Relaxed structures from a DFT study of Ca on Pb's site in PbZrO3 (Pbam)

They can include metastable forms and reference structures, such as a clean host or a free molecule. Learned potentials proposed many of the starting structures, and made any amorphous part.

A periodic cell (CaO48Pb15Zr16, charge -2), relaxed in r2SCAN:
80
Lattice="-5.9157 0 8.2202 5.9157 0 8.2202 0 11.8259 0" pbc="T T T"
O 0.241 2.784 1.869
O -0.216 9.053 1.942
Zr 1.451 4.457 2.083
O 0.043 5.915 2.148
Zr -1.424 7.357 2.115
Zr 1.501 10.398 2.085
O 0.021 0.035 2.485
Ca 1.052 1.555 4.101
O -1.395 1.833 4.083
O 1.708 3.901 4.1
Pb -1.808 4.439 4.14
Pb 1.757 7.577 4.114
Pb -1.135 10.35 4.091
O -1.446 7.633 4.167
O 1.249 9.985 4.162
O 0.011 0.021 5.701
O 3.032 5.841 5.797
O -2.88 5.835 5.858
O 0.011 5.866 6.009
O 2.781 8.686 5.986
O -2.911 11.776 6.025
O 2.935 0.018 6.053
Zr -1.517 1.451 6.129
Zr 1.448 4.449 6.134
Zr 4.401 1.454 6.178
O 0.23 2.768 6.233
Zr -1.399 7.338 6.19
Zr -4.397 10.384 6.181
O -3.185 8.665 6.254
Zr 1.508 10.394 6.268
O -2.775 3.066 6.39
O 3.177 3.063 6.418
O -0.185 9.004 6.537
O 4.753 1.207 8.227
O -1.245 1.275 8.221
Pb -4.713 1.581 8.227
Pb 1.231 1.638 8.203
Pb -1.764 4.345 8.197
Pb 4.101 4.309 8.238
O 1.704 4.513 8.199
O -4.119 4.727 8.238
O -1.875 7.066 8.227
Pb -4.2 7.504 8.23
O 4.249 7.506 8.221
Pb 1.769 7.846 8.219
Pb 4.46 10.056 8.229
Pb -1.308 10.371 8.213
O -4.506 10.507 8.24
O 0.861 11.095 8.202
O -0.155 8.967 9.882
O -2.731 3.11 10.041
O 3.162 3.053 10.018
Zr 1.502 10.356 10.141
O 0.232 2.772 10.176
O -3.156 8.716 10.209
Zr 4.384 1.433 10.274
Zr -1.544 1.452 10.29
Zr 1.431 4.485 10.265
Zr -1.414 7.359 10.265
O 2.953 11.786 10.313
O -0.045 5.841 10.382
O 3.05 5.818 10.547
O 2.764 8.653 10.451
O -3.068 0.117 10.555
O -2.923 5.875 10.666
O -0.057 11.79 10.664
Pb 1.14 1.502 12.237
O 1.661 4.08 12.33
Pb -1.772 4.443 12.284
O -1.379 7.676 12.284
O 1.263 10.004 12.286
O -1.338 1.83 12.354
Pb 1.772 7.611 12.363
Pb -1.132 10.306 12.408
O 0.032 0.015 14.038
O 0.046 5.934 14.347
Zr -1.425 7.355 14.336
Zr 1.441 4.464 14.381
O -0.206 9.041 14.502
O 0.198 2.838 14.647

A periodic cell (CaO48Pb15Zr16, charge -2), relaxed in r2SCAN:
80
Lattice="-5.9157 0 8.2202 5.9157 0 8.2202 0 11.8259 0" pbc="T T T"
O -0.14 8.976 1.774
O 0.298 2.692 1.916
O -0.189 5.696 1.978
Zr 1.423 4.456 2.05
Zr -1.47 7.39 2.24
O -0.054 11.79 2.523
Ca 1.104 1.547 4.114
O -1.303 1.866 4.111
O 1.6 4.03 4.111
Pb -1.802 4.276 4.09
O -0.631 7.369 4.111
Pb 1.764 7.47 4.111
O 1.319 9.959 4.11
Pb -1.147 10.416 4.115
O -0.052 11.788 5.704
O 2.814 0.172 5.866
O -3.048 5.963 5.921
O 2.829 6.014 5.921
O -2.998 0.048 6.011
Zr -1.465 7.39 5.989
Zr -1.524 1.48 6.164
Zr 4.374 1.483 6.183
O -2.723 3.127 6.244
O 3.222 3.155 6.222
Zr 1.416 4.459 6.179
Zr -4.395 10.386 6.183
Zr 1.53 10.412 6.152
O 0.293 2.699 6.304
O -0.169 5.716 6.251
O 2.87 8.861 6.442
O -0.143 8.984 6.443
O -3.063 8.854 6.512
O -1.183 1.214 8.219
O 4.727 1.218 8.22
Pb -4.671 1.591 8.218
Pb 1.235 1.584 8.218
O 1.766 4.549 8.227
O -4.167 4.553 8.212
Pb -1.651 4.599 8.167
O -1.766 7.08 8.198
O 4.15 7.072 8.243
Pb 1.813 7.478 8.184
Pb -1.223 10.164 8.191
O -4.707 10.772 8.242
O 1.213 10.766 8.198
Pb 4.286 4.61 8.289
Pb -4.097 7.469 8.271
Pb 4.689 10.156 8.257
O -0.1 8.923 9.938
O 2.857 8.854 9.927
O -3.04 8.872 10.001
O 0.272 2.72 10.106
O 3.211 3.14 10.212
O -2.702 3.155 10.187
O -0.202 5.705 10.181
Zr -1.544 1.494 10.261
Zr 4.397 1.478 10.274
Zr 1.413 4.465 10.275
Zr -1.39 7.353 10.297
Zr -4.385 10.416 10.287
Zr 1.523 10.392 10.26
O 2.922 0.048 10.426
O -3.105 6.035 10.496
O 2.865 5.963 10.525
O -3.104 0.178 10.574
O -0.109 11.737 10.635
Pb 1.161 1.575 12.342
O -1.274 1.867 12.328
O 1.573 4.076 12.328
Pb 1.876 7.467 12.337
O -1.554 7.686 12.33
O 1.311 10.014 12.33
Pb -1.147 10.397 12.326
Pb -1.844 4.301 12.37
O -0.108 11.74 14.017
Zr 1.419 4.469 14.381
Zr -1.389 7.354 14.364
O 0.273 2.717 14.54
O -0.21 5.695 14.461
O -0.105 8.927 14.724

A periodic cell (CaO48Pb15Zr16, charge -2), relaxed in r2SCAN:
80
Lattice="-5.9157 0 8.2202 5.9157 0 8.2202 0 11.8259 0" pbc="T T T"
O -0.119 8.963 1.738
O 0.172 2.794 1.785
Zr 1.407 4.44 2.097
Zr -1.418 7.374 2.073
O -0.017 5.891 2.212
O -0.025 11.82 2.414
Ca 1.105 1.446 4.012
O -1.288 1.826 4.072
O 1.398 3.872 4.116
Pb -1.777 4.433 4.145
O -1.568 7.762 4.109
O 1.291 9.985 4.079
Pb -1.161 10.438 4.141
Pb 1.802 7.396 4.186
O 0.025 0.047 5.699
O 2.891 0.124 5.836
O -2.921 5.878 5.798
O 2.895 5.978 5.83
O 0.033 5.927 5.941
O -2.895 11.765 5.959
Zr 4.37 1.514 6.131
O -2.937 2.956 6.092
Zr 1.463 4.431 6.085
Zr -1.421 7.35 6.133
Zr 1.554 10.405 6.125
Zr -1.522 1.504 6.154
Zr -4.457 4.472 6.217
O 2.878 8.865 6.232
Zr -4.359 10.358 6.161
O -0.178 9.02 6.37
O 0.152 2.838 6.471
O -3.09 8.77 6.494
O 3.033 3.024 6.566
O -1.275 1.082 8.215
O 4.705 1.127 8.199
Pb -4.756 1.583 8.189
Pb 1.264 1.591 8.18
O 1.693 4.848 8.22
O -1.703 7.056 8.221
O 4.113 7.115 8.233
Pb 1.687 7.407 8.234
Pb -1.232 10.234 8.171
Pb 4.744 10.261 8.213
O -4.707 10.723 8.218
O 1.233 10.657 8.188
Pb 4.106 4.384 8.268
O -4.14 4.655 8.263
Pb -4.118 7.451 8.282
Pb -1.527 4.412 8.538
O 0.186 2.78 9.917
O 3.053 3.073 10.03
O -3.054 8.816 10.004
O -0.244 9.104 10.035
O 2.765 8.732 10.116
O -2.719 3.136 10.221
Zr 1.512 10.362 10.248
Zr -1.509 1.413 10.26
Zr 4.355 1.461 10.277
Zr 1.316 4.56 10.28
O 0.588 6.558 10.289
Zr -1.36 7.315 10.272
Zr -4.38 10.379 10.287
O 2.926 0.011 10.435
O -3.08 0.136 10.584
O -0.021 0.001 10.682
O 3.066 5.838 10.669
O -3.095 6.02 10.656
Pb -1.539 4.437 11.999
Pb 1.778 7.403 12.242
O -1.246 1.894 12.319
O 1.384 4.201 12.301
O -1.496 7.661 12.309
O 1.301 9.984 12.333
Pb -1.136 10.316 12.343
Pb 1.189 1.531 12.373
O 0.015 0.029 14.036
O 0.038 5.955 14.347
Zr -1.417 7.353 14.393
O 0.127 2.872 14.67
O -0.158 9.003 14.654

A periodic cell (CaO48Pb15Zr16), relaxed in HSE06:
80
Lattice="-5.9157 0 8.2202 5.9157 0 8.2202 0 11.8259 0" pbc="T T T"
O -0.197 9.008 1.816
O 0.211 2.791 1.889
Zr 1.426 4.425 2.08
Zr -1.4 7.357 2.056
O 0.016 5.904 2.219
O 0.019 0.023 2.483
O -1.362 1.815 4.115
O 1.671 3.935 4.112
Pb -1.851 4.413 4.118
Pb 1.839 7.401 4.056
O -1.641 7.704 4.105
O 1.314 9.987 4.105
Pb -1.128 10.409 4.062
Ca 1.043 1.539 4.165
O -3.007 5.942 5.824
O 2.902 5.939 5.777
O -0.05 11.794 5.76
O 2.804 0.159 5.913
O -3.026 0.051 6.034
O -0.047 5.853 6.006
Zr -1.553 1.45 6.148
Zr 1.406 4.442 6.144
Zr -1.413 7.368 6.148
Zr 1.53 10.392 6.13
Zr 4.353 1.452 6.162
Zr -4.379 10.363 6.154
O 0.256 2.745 6.308
O -2.739 3.119 6.371
O 3.215 3.149 6.358
O -3.103 8.784 6.416
O 2.824 8.811 6.41
O -0.141 8.954 6.425
O -1.177 1.196 8.212
O 4.723 1.21 8.216
Pb -4.742 1.56 8.226
Pb 1.166 1.553 8.211
Pb -1.802 4.356 8.219
Pb 4.124 4.371 8.228
O -4.165 4.692 8.228
O 1.766 4.682 8.201
O -1.774 7.082 8.219
O 4.137 7.073 8.218
Pb -4.115 7.5 8.209
Pb 1.792 7.505 8.201
Pb -1.151 10.242 8.2
Pb 4.763 10.241 8.207
O -4.729 10.678 8.23
O 1.197 10.674 8.206
O -2.769 3.08 10.022
O -0.182 8.992 10.03
O 0.184 2.829 10.06
O 3.151 3.094 10.075
O 2.758 8.727 10.053
O -3.145 8.759 10.058
Zr -1.538 1.472 10.275
Zr 4.383 1.469 10.295
Zr 1.412 4.447 10.268
Zr -1.407 7.362 10.275
Zr -4.372 10.404 10.291
Zr 1.554 10.383 10.271
O 0.02 5.929 10.395
O 2.991 11.8 10.402
O -2.999 0.062 10.49
O 2.956 5.911 10.621
O -0.019 11.804 10.616
O -2.969 5.91 10.651
O -1.326 1.818 12.328
O 1.625 4.101 12.329
Pb 1.85 7.385 12.268
O -1.621 7.724 12.326
O 1.316 10.018 12.325
Pb -1.119 10.386 12.264
Pb 1.113 1.534 12.396
Pb -1.824 4.424 12.4
O -0.081 11.765 14.039
O -0.077 5.846 14.26
Zr 1.407 4.47 14.389
Zr -1.421 7.381 14.37
O 0.239 2.769 14.544
O -0.128 8.933 14.663

A periodic cell (CaO48Pb15Zr16, charge -1, net moment 1 μB), relaxed in HSE06:
80
Lattice="-5.9157 0 8.2202 5.9157 0 8.2202 0 11.8259 0" pbc="T T T"
O -0.114 8.94 1.715
O 0.281 2.719 1.909
Zr 1.416 4.437 2.048
O -0.099 5.784 2.048
Zr -1.431 7.362 2.104
O -0.066 11.774 2.473
Ca 1.085 1.536 4.101
O -1.32 1.832 4.101
O 1.635 3.999 4.1
Pb -1.837 4.326 4.091
Pb 1.743 7.406 4.101
O -1.083 7.589 4.104
O 1.294 9.964 4.101
Pb -1.128 10.385 4.099
O -0.068 11.77 5.731
O -3.048 5.995 5.824
O 2.842 5.989 5.843
O 2.796 0.178 5.89
O -3.018 0.071 6.018
Zr -1.536 1.474 6.141
Zr -1.419 7.358 6.106
Zr 1.534 10.404 6.141
Zr 4.365 1.463 6.165
Zr 1.416 4.434 6.157
O -0.089 5.787 6.154
Zr -4.364 10.386 6.164
O 0.284 2.717 6.29
O -2.706 3.147 6.263
O 3.241 3.169 6.274
O -3.049 8.839 6.437
O 2.851 8.849 6.422
O -0.11 8.938 6.491
O -1.198 1.264 8.209
O 4.715 1.264 8.212
Pb -4.732 1.563 8.203
Pb 1.182 1.563 8.221
Pb -1.73 4.453 8.236
Pb 4.197 4.473 8.191
O -4.131 4.603 8.21
O 1.786 4.593 8.21
O -1.779 7.057 8.221
O 4.138 7.053 8.199
Pb -4.104 7.512 8.249
Pb 1.812 7.52 8.176
Pb -1.157 10.172 8.218
Pb 4.748 10.165 8.208
O -4.699 10.726 8.223
O 1.214 10.729 8.197
O -3.065 8.853 9.998
O -0.098 8.902 9.975
O 2.876 8.852 9.954
O 0.259 2.758 10.116
O -2.685 3.163 10.129
O 3.21 3.147 10.17
O -0.14 5.765 10.249
Zr -1.551 1.466 10.259
Zr 4.38 1.475 10.279
Zr 1.421 4.467 10.257
Zr -1.417 7.348 10.291
Zr -4.384 10.404 10.278
Zr 1.554 10.389 10.257
O 2.9 0.07 10.404
O -3.119 0.177 10.531
O -3.081 5.997 10.567
O 2.87 5.988 10.592
O -0.113 11.741 10.568
Pb 1.138 1.61 12.326
O -1.297 1.829 12.32
O 1.603 4.1 12.321
Pb -1.847 4.33 12.339
Pb 1.74 7.419 12.332
O -1.646 7.695 12.319
O 1.275 10.054 12.319
Pb -1.106 10.397 12.318
O -0.112 11.743 14.066
Zr -1.411 7.346 14.347
Zr 1.424 4.467 14.383
O -0.158 5.74 14.407
O 0.265 2.752 14.522
O -0.101 8.903 14.668

A periodic cell (CaO48Pb15Zr16, charge -2), relaxed in HSE06:
80
Lattice="-5.9157 0 8.2202 5.9157 0 8.2202 0 11.8259 0" pbc="T T T"
O 0.228 2.741 1.892
Zr -1.397 7.394 2.048
Zr 1.403 4.414 2.082
O -0.002 8.832 2.159
O -0.064 5.809 2.281
O -0.001 11.786 2.532
Pb -1.854 4.427 4.025
Pb 1.774 7.468 4.019
Ca 1.062 1.537 4.092
O -1.363 1.789 4.124
O 1.676 3.902 4.123
O -1.688 7.659 4.145
Pb -1.154 10.347 4.109
O 1.574 10.027 4.156
O 2.374 0.647 5.766
O 2.938 5.896 5.786
O -0.13 11.703 5.824
O -2.981 5.903 5.868
O 0 5.851 6.018
O -2.962 0.002 6.074
Zr -1.535 1.454 6.148
Zr 1.663 10.538 6.112
Zr 4.247 1.356 6.151
Zr 1.432 4.407 6.166
Zr -1.38 7.325 6.173
Zr 4.446 7.285 6.186
Zr -4.345 10.366 6.174
O 0.202 2.777 6.348
O -2.812 3.046 6.437
O 3.228 3.159 6.407
O -3.104 8.735 6.444
O -0.105 8.923 6.395
O 2.799 8.718 6.53
Pb 4.413 10.294 7.848
Pb -4.791 1.539 8.119
Pb -1.071 10.25 8.094
O -1.177 1.208 8.229
O 4.668 1.214 8.217
Pb 1.176 1.554 8.245
Pb -1.813 4.306 8.245
Pb 4.156 4.289 8.236
O 1.759 4.631 8.229
O 4.202 7.002 8.242
O -1.768 7.059 8.242
Pb -4.076 7.52 8.246
Pb 1.736 7.536 8.242
O -4.659 10.563 8.225
O 1.286 10.698 8.187
O -4.181 4.67 8.255
O -0.071 8.899 9.933
O 2.796 8.711 10.027
O -3.093 8.759 10.037
O 0.159 2.846 10.112
O -2.731 3.094 10.081
O 3.175 3.082 10.126
Zr -1.552 1.396 10.284
Zr 4.381 1.41 10.306
Zr 1.389 4.445 10.285
Zr -1.405 7.395 10.299
Zr -4.413 10.386 10.252
Zr 1.516 10.361 10.337
O -0.04 5.886 10.439
O 2.974 11.799 10.407
O -3.069 0.107 10.468
O 0.047 0.025 10.563
O -3.013 5.923 10.646
O 2.935 5.903 10.668
Pb 1.086 1.457 12.35
O -1.335 1.757 12.35
O 1.616 4.102 12.349
Pb -1.846 4.356 12.326
O -1.693 7.745 12.342
O 1.565 10.035 12.337
Pb 1.874 7.374 12.351
Pb -1.326 10.257 12.67
O 0.084 0.059 14.072
O -0.024 5.883 14.252
Zr 1.404 4.43 14.392
O -0.229 9.02 14.434
O 0.148 2.827 14.601

A periodic cell (CaO48Pb15Zr16, charge +1, net moment 1 μB), relaxed in HSE06:
80
Lattice="-5.9157 0 8.2202 5.9157 0 8.2202 0 11.8259 0" pbc="T T T"
O 0.219 2.759 1.904
O -0.22 9.053 1.855
Zr -1.414 7.355 2.018
Zr 1.418 4.419 2.07
O 0.02 5.925 2.244
O -0.006 11.798 2.549
Pb 1.831 7.348 4.05
Pb -0.982 10.302 3.961
O -1.372 1.842 4.115
O 1.673 3.951 4.107
Pb -1.821 4.396 4.149
O -1.607 7.954 4.112
O 1.302 9.936 4.095
Ca 1.075 1.547 4.165
O -0.17 11.665 5.668
O 2.905 5.933 5.79
O -2.991 5.985 5.772
O 2.722 0.192 5.892
O -0.056 5.851 5.969
O -3.096 0.104 6.055
Zr -1.585 1.454 6.129
Zr 1.403 4.432 6.142
Zr 1.545 10.35 6.145
Zr 4.325 1.438 6.155
Zr -1.41 7.38 6.177
Zr -4.381 10.363 6.155
O 0.279 2.694 6.279
O -2.73 3.139 6.359
O 3.203 3.145 6.367
O 2.845 8.824 6.407
O -3.086 8.813 6.453
O -0.092 8.917 6.486
O -1.173 1.208 8.193
O 4.708 1.205 8.219
Pb -4.747 1.558 8.184
Pb 1.174 1.568 8.219
Pb -1.798 4.347 8.245
Pb 4.121 4.342 8.19
O -4.165 4.699 8.219
O 1.762 4.69 8.204
O -1.767 7.067 8.212
O 4.167 7.093 8.221
Pb -4.115 7.487 8.191
Pb 1.77 7.492 8.198
Pb -1.146 10.247 8.19
Pb 4.749 10.253 8.196
O -4.74 10.69 8.242
O 1.209 10.719 8.19
O -2.769 3.086 10.022
O 2.746 8.726 10.025
O -3.128 8.759 10.036
O -0.168 8.987 10.009
O 0.173 2.852 10.076
O 3.143 3.089 10.059
Zr -1.534 1.473 10.264
Zr 4.374 1.485 10.307
Zr 1.422 4.445 10.277
Zr -1.395 7.364 10.276
Zr -4.322 10.384 10.257
Zr 1.562 10.385 10.265
O 0.051 5.947 10.401
O 3.04 11.753 10.445
O -3.023 0.081 10.484
O -2.962 5.9 10.636
O -0.021 11.807 10.601
O 2.982 5.952 10.68
O -1.347 1.808 12.327
O 1.64 4.099 12.328
Pb 1.803 7.399 12.264
O -1.61 7.715 12.319
O 1.307 10.032 12.325
Pb -1.106 10.378 12.262
Pb 1.109 1.547 12.406
Pb -1.819 4.404 12.376
O -0.12 11.757 14.054
O -0.048 5.867 14.246
Zr 1.411 4.473 14.378
Zr -1.41 7.381 14.361
O 0.225 2.784 14.534
O -0.119 8.936 14.655

A periodic cell (CaO48Pb15Zr16, charge +2), relaxed in HSE06:
80
Lattice="-5.9157 0 8.2202 5.9157 0 8.2202 0 11.8259 0" pbc="T T T"
O 0.104 2.929 1.713
O -0.236 9.055 1.843
Zr 1.425 4.431 2.073
Zr -1.358 7.356 2.083
O 0.209 6.079 2.176
O 0.046 0.161 2.547
Pb 1.834 7.444 3.944
Pb -1.179 10.401 4.003
O -1.391 2.353 4.081
O 1.682 3.918 4.094
O -1.645 7.781 4.088
O 1.305 10.002 4.095
Ca 1.189 1.518 4.275
Pb -2.006 4.429 4.464
O -0.378 5.524 5.633
O -0.115 0.033 5.671
O -3.054 5.93 5.737
O 2.807 5.977 5.803
O 2.729 0.205 5.898
O -3.051 0.121 5.965
Zr 1.39 4.426 6.135
Zr -1.485 7.433 6.106
Zr 1.507 10.382 6.111
Zr 4.328 1.437 6.167
Zr -1.509 1.458 6.21
Zr -4.388 10.392 6.165
O -2.655 3.25 6.308
O 0.308 2.704 6.351
O 3.162 3.143 6.364
O -3.104 8.766 6.357
O -0.127 8.912 6.39
O 2.847 8.878 6.392
O -1.249 1.238 8.2
O 4.698 1.173 8.225
Pb -4.753 1.566 8.242
Pb 4.111 4.368 8.219
O -4.148 4.731 8.211
O 1.694 4.795 8.203
O -1.724 7.101 8.191
Pb 1.751 7.525 8.197
Pb 4.743 10.239 8.165
O 1.196 10.64 8.2
O -4.729 10.678 8.232
Pb 1.237 1.567 8.266
Pb -1.787 4.374 8.289
O 4.077 7.089 8.268
Pb -4.137 7.493 8.282
Pb -1.153 10.22 8.255
O 2.986 2.952 9.839
O -2.833 3.043 10.008
O 0.119 2.909 10.07
O 2.667 8.618 10.131
O -3.17 8.747 10.091
O -0.22 9.044 10.073
Zr -1.545 1.479 10.291
Zr 4.399 1.535 10.264
Zr 1.444 4.388 10.285
Zr -1.355 7.327 10.271
Zr -4.386 10.434 10.3
Zr 1.57 10.415 10.268
O 0.217 6.046 10.413
O -2.958 0.02 10.489
O 3.048 11.79 10.479
O 0.013 0.01 10.571
O -2.86 5.864 10.592
O 3.321 5.561 10.891
Pb 1.763 7.529 12.245
Pb -1.142 10.333 12.217
O -1.381 1.818 12.341
O -1.585 7.707 12.322
O 1.31 10.023 12.326
Pb 1.128 1.494 12.444
O 1.654 4.021 12.368
Pb -1.851 4.406 12.411
O -0.094 11.766 14.063
O -0.146 5.847 14.292
Zr 1.301 4.492 14.441
Zr -1.476 7.408 14.378
O 0.206 2.776 14.574
O -0.129 8.929 14.664

A periodic cell (CaO48Pb15Zr16), relaxed in DD-RSH-CAM:
80
Lattice="-5.9157 0 8.2202 5.9157 0 8.2202 0 11.8259 0" pbc="T T T"
O 0.231 2.785 1.938
O -0.213 9.003 1.86
Zr 1.421 4.447 2.08
Zr -1.395 7.33 2.054
O 0.005 5.892 2.192
O 0.013 0.018 2.452
O -1.361 1.805 4.115
O 1.678 3.969 4.114
Pb -1.878 4.331 4.116
Pb 1.88 7.468 4.053
O -1.663 7.674 4.103
O 1.295 10.01 4.102
Pb -1.088 10.352 4.06
Ca 1.022 1.605 4.158
O 2.923 5.92 5.827
O -0.034 11.81 5.788
O 2.826 0.133 5.936
O -2.996 5.936 5.886
O -0.037 5.868 6.03
O -3.008 0.037 6.057
Zr -1.553 1.425 6.145
Zr 1.4 4.469 6.145
Zr -1.41 7.347 6.148
Zr 1.532 10.409 6.129
Zr 4.355 1.421 6.163
Zr -4.374 10.388 6.154
O 0.261 2.762 6.271
O -2.727 3.109 6.327
O 3.216 3.128 6.316
O -3.136 8.775 6.371
O 2.788 8.791 6.358
O -0.176 8.971 6.377
O -1.185 1.325 8.212
O 4.718 1.337 8.219
Pb -4.777 1.664 8.226
Pb 1.133 1.656 8.204
Pb -1.841 4.252 8.218
Pb 4.084 4.264 8.222
O -4.184 4.553 8.229
O 1.749 4.551 8.202
O -1.76 7.214 8.22
O 4.15 7.204 8.217
Pb -4.08 7.591 8.208
Pb 1.828 7.599 8.205
Pb -1.117 10.146 8.207
Pb 4.798 10.144 8.207
O 1.21 10.549 8.204
O -4.717 10.559 8.232
O 0.211 2.818 10.11
O -2.751 3.079 10.072
O 3.177 3.101 10.116
O 2.739 8.734 10.1
O -3.164 8.759 10.107
O -0.201 8.986 10.081
Zr -1.536 1.449 10.277
Zr 4.381 1.448 10.3
Zr 1.41 4.47 10.271
Zr -1.405 7.333 10.275
Zr -4.367 10.426 10.289
Zr 1.558 10.412 10.268
O 0.011 5.914 10.374
O 2.983 11.813 10.378
O -3.002 0.067 10.468
O -2.978 5.914 10.599
O 2.946 5.921 10.566
O -0.032 11.79 10.564
O -1.312 1.795 12.331
O 1.646 4.121 12.33
Pb 1.884 7.462 12.262
O -1.647 7.696 12.324
O 1.297 10.047 12.324
Pb -1.074 10.317 12.257
Pb 1.092 1.617 12.398
Pb -1.858 4.351 12.405
O -0.064 11.78 14.088
O -0.057 5.869 14.277
Zr 1.407 4.501 14.389
Zr -1.416 7.359 14.369
O 0.246 2.785 14.502
O -0.163 8.952 14.612

A periodic cell (CaO48Pb15Zr16, charge -1, net moment 1 μB), relaxed in DD-RSH-CAM:
80
Lattice="-5.9157 0 8.2202 5.9157 0 8.2202 0 11.8259 0" pbc="T T T"
O -0.163 8.978 1.769
O 0.274 2.738 1.944
Zr 1.407 4.465 2.063
O -0.07 5.812 2.056
Zr -1.418 7.335 2.106
O -0.042 11.809 2.474
Ca 1.044 1.577 4.099
O -1.345 1.837 4.101
O 1.655 4.006 4.1
Pb -1.848 4.255 4.086
Pb 1.815 7.487 4.1
O -1.157 7.605 4.105
O 1.278 9.975 4.101
Pb -1.083 10.331 4.101
O -0.042 11.807 5.73
O 2.831 0.145 5.917
O 2.881 5.941 5.918
O -3.042 5.991 5.908
O -2.992 0.056 6.051
Zr -1.529 1.452 6.139
Zr 1.408 4.461 6.142
O -0.062 5.812 6.147
Zr -1.402 7.33 6.105
Zr 1.53 10.424 6.142
Zr 4.376 1.428 6.157
Zr -4.358 10.415 6.171
O 0.278 2.736 6.256
O -2.697 3.138 6.255
O 3.241 3.138 6.256
O -3.102 8.815 6.384
O 2.791 8.813 6.353
O -0.16 8.979 6.435
O -1.203 1.37 8.21
O 4.714 1.366 8.211
Pb -4.768 1.676 8.208
Pb 1.145 1.674 8.219
Pb 4.113 4.371 8.164
O -4.166 4.453 8.216
O 1.751 4.451 8.205
O -1.752 7.214 8.229
O 4.165 7.194 8.187
Pb -4.05 7.575 8.237
Pb 1.872 7.575 8.183
Pb -1.124 10.099 8.224
Pb 4.78 10.095 8.206
O -4.704 10.624 8.223
O 1.203 10.628 8.196
Pb -1.812 4.332 8.261
O 2.834 8.836 9.985
O -0.142 8.932 10.049
O -2.686 3.13 10.149
O -3.128 8.814 10.07
O 0.26 2.775 10.154
O 3.219 3.137 10.181
Zr -1.542 1.427 10.268
Zr 4.386 1.453 10.28
Zr 1.428 4.497 10.259
O -0.098 5.794 10.252
Zr -1.405 7.32 10.291
Zr -4.388 10.423 10.276
Zr 1.563 10.412 10.251
O 2.924 0.057 10.37
O -3.085 0.142 10.506
O -3.04 5.948 10.488
O 2.884 5.974 10.503
O -0.091 11.757 10.553
Pb 1.121 1.662 12.324
O -1.301 1.817 12.32
O 1.632 4.125 12.321
Pb -1.862 4.267 12.34
O -1.722 7.659 12.318
O 1.284 10.057 12.319
Pb -1.052 10.341 12.316
Pb 1.745 7.505 12.353
O -0.089 11.76 14.078
Zr -1.394 7.319 14.343
Zr 1.429 4.495 14.381
O -0.123 5.758 14.419
O 0.267 2.768 14.482
O -0.147 8.935 14.6

A periodic cell (CaO48Pb15Zr16, charge -2), relaxed in DD-RSH-CAM:
80
Lattice="-5.9157 0 8.2202 5.9157 0 8.2202 0 11.8259 0" pbc="T T T"
Zr -1.425 7.388 2.02
Zr -1.49 1.37 2.089
O 0.129 2.878 2.112
Zr 1.371 4.451 2.069
O -0.061 5.859 2.232
O 0.106 0.068 2.322
O -0.065 8.854 2.281
Pb -1.78 4.358 3.826
Ca 1.062 1.728 4.023
Pb 1.789 7.615 3.989
O 1.677 4.036 4.144
O -1.315 1.601 4.161
O -1.682 7.619 4.151
Pb -1.042 9.996 4.188
O 1.363 10.087 4.18
O 2.445 0.55 5.413
O 2.993 5.84 5.942
O -2.978 5.881 5.942
Zr 4.187 1.318 6.088
Zr -1.54 1.442 6.144
Zr 1.72 10.624 6.113
O 0.214 2.769 6.245
Zr 1.419 4.448 6.167
O 0.01 5.866 6.152
Zr -1.431 7.236 6.195
O -3.19 8.691 6.206
O -0.244 8.937 6.228
Zr -4.373 10.38 6.183
O -2.946 11.8 6.239
O 3.171 3.066 6.335
O 2.79 8.763 6.31
O -2.849 2.988 6.396
O -0.062 11.721 6.366
Pb 4.425 10.482 7.796
Pb -4.834 1.551 7.902
Pb -1.058 10.278 7.958
Pb 4.146 4.055 8.138
Pb 1.774 7.785 8.122
O 4.591 1.543 8.234
O 1.712 4.354 8.246
O 4.17 7.255 8.24
O -1.773 7.371 8.243
Pb -4.124 7.778 8.224
O 1.336 10.177 8.211
O -1.262 1.616 8.274
Pb 1.078 1.679 8.263
Pb -1.878 4.06 8.274
O -4.221 4.464 8.264
O -4.343 10.134 8.266
O -2.759 3.036 10.249
O 2.755 8.692 10.246
O 0.025 11.803 10.22
Zr -1.552 1.345 10.322
O 0.261 2.794 10.266
O 3.198 3.083 10.287
Zr 1.412 4.512 10.269
Zr -1.427 7.331 10.266
O -3.169 8.673 10.333
O -0.174 8.938 10.337
Zr -4.426 10.431 10.274
Zr 1.551 10.414 10.296
O 2.968 11.814 10.273
O -0.03 5.873 10.36
O -2.964 11.804 10.443
O -2.948 5.852 10.626
O 2.974 5.862 10.633
O -1.171 1.579 12.346
Pb 1.132 1.781 12.282
O 1.604 4.119 12.35
Pb -1.913 4.436 12.281
Pb 1.892 7.495 12.328
Pb -1.105 9.982 12.253
O -1.638 7.635 12.356
O 1.309 10.224 12.351
O 0.007 5.917 14.341
Zr 1.431 4.507 14.394
Zr -1.442 7.307 14.416
O -0.232 9.029 14.396
O 0.179 2.828 14.487
O 0.044 0.034 14.599
